NiAgPt2 (P4/mmm)

This crystal was modelled from NiAgCu2 (P4/mmm; itself made from Cu by substitution) by replacing Cu by Pt.

The geometry is from PBE (VASP, 500 eV cutoff) under symmetry constraints. Values from the machine-learned potential MACE-MPA-0 follow a separate relaxation.

Computing times, on virtual CPUs of a shared server
Method | k-points | One run
PBE (VASP) | 10×10×10 | 3 min on 1 CPU
rSCAN (VASP) | 10×10×10 | 4.9 min on 2 CPUs
MACE-MPA-0 | n/a | under 1 s on 1 CPU
One run is the wall time to compute the 4-atom cell from scratch, at fixed geometry with those k-points, plus any analysis of its bands, orbitals and charges, which differs between methods.

The plasma energy is the unscreened one, from the bands' slopes on the Fermi surface, which was sampled on a fine grid of its own, and not on the k-mesh. It is not the plasmon's energy, which is shifted by transitions between bands. Among metals that have been measured, Drude fits to optical data mostly come within 10% of such values for simple and noble metals. They are up to about 40% lower for transition metals and their compounds, and lower still for strongly correlated ones. The mean over directions is a root mean square. Spin-orbit coupling can matter with Pt: in tests on metals with 5d elements, it lowered the plasma energy by 5% typically and 17% at most. Bulk NiAgPt2 was computed with parallel spins. At its relaxed geometry under PBE, the lower of two antiparallel starts ends about 20 meV per magnetic atom higher, and no other order was tried.

data_NiAgPt2
_symmetry_space_group_name_H-M 'P4/mmm'
_symmetry_Int_Tables_number 123
_cell_length_a 3.9
_cell_length_b 3.9
_cell_length_c 3.944
_cell_angle_alpha 90
_cell_angle_beta 90
_cell_angle_gamma 90
loop_
_atom_site_label
_atom_site_fract_x
_atom_site_fract_y
_atom_site_fract_z
Ni1 0 0 0
Pt1 0 0.5 0.5
Ag1 0.5 0.5 0

Method | Formation energy (eV/atom) | Spin moment per atom (μB) | Volume per atom (Å³) | Drude plasma energy (mean over directions), in eV
PBE | 0.063 | 0.26 | 15.00 | 5.92
MACE-MPA-0 | 0.079 | n/a | 14.96 | n/a

It has no band gap in PBE, and the states at the Fermi level are mainly Pt d and Ni d.

At 0 K, MACE-MPA-0 finds no imaginary vibration in a supercell of 32 atoms. In PBE it is unstable against its elements.